Crystal record: CdMgZn2Se4 (P-42m)

CdMgZn2Se4 was built from CdZn3Se4 (P-43m) by replacing 33.3% of the Zn by Mg in an ordered pattern.

We optimised the atoms and lattice with plane-wave PBE in VASP, keeping the symmetry. We then ran the hybrid HSE06 (VASP) on the result. For comparison we relaxed it with the machine-learned potential PET-OMat-S.

Computing times, on virtual CPUs of a shared server
Method | k-points | One run
PBE (VASP) | 4×4×4 | not given
r2SCAN+D3(BJ) (GPAW) | 4×4×4 | 4.4 min on 4 CPUs
HSE06 (VASP) | 3×3×3 | not given
PET-OMat-S | n/a | under 1 s on 1 CPU
One run is the wall time to compute the 8-atom cell from scratch, at fixed geometry with those k-points, plus any analysis of its bands, orbitals and charges, which differs between methods.

data_CdMgZn2Se4
_symmetry_space_group_name_H-M 'P-42m'
_symmetry_Int_Tables_number 111
_cell_length_a 5.891
_cell_length_b 5.891
_cell_length_c 5.968
_cell_angle_alpha 90
_cell_angle_beta 90
_cell_angle_gamma 90
loop_
_atom_site_label
_atom_site_fract_x
_atom_site_fract_y
_atom_site_fract_z
Mg1 0.5 0.5 0
Zn1 0 0.5 0.5
Se1 0.2557 0.2557 0.7324
Cd1 0 0 0

Mg has 4 Se at 2.59 Å; Zn has 4 Se at 2.50 Å; Cd has 4 Se at 2.66 Å.

At 0 K, PBE finds no imaginary vibration at the zone centre. Its PBE energy of mixing from CdZn3Se4 and CdMg3Se4 in the P-43m structure is +5 meV/atom.

Band gap (eV): PBE gives 1.23, HSE06 gives 2.25
Formation energy (eV/atom): PBE gives −0.809, PET-OMat-S gives −0.812
Volume per atom (Å³): PBE gives 25.89, PET-OMat-S gives 25.93
Bulk modulus (GPa): PBE gives 51, PET-OMat-S gives 50
Harmonic-mean electron mass (m_e): PBE gives 0.109
Harmonic-mean hole mass (m_e): PBE gives 0.28

In PBE the gap is direct; the valence edge is mainly Se p; the conduction edge is mainly Se s and Zn s.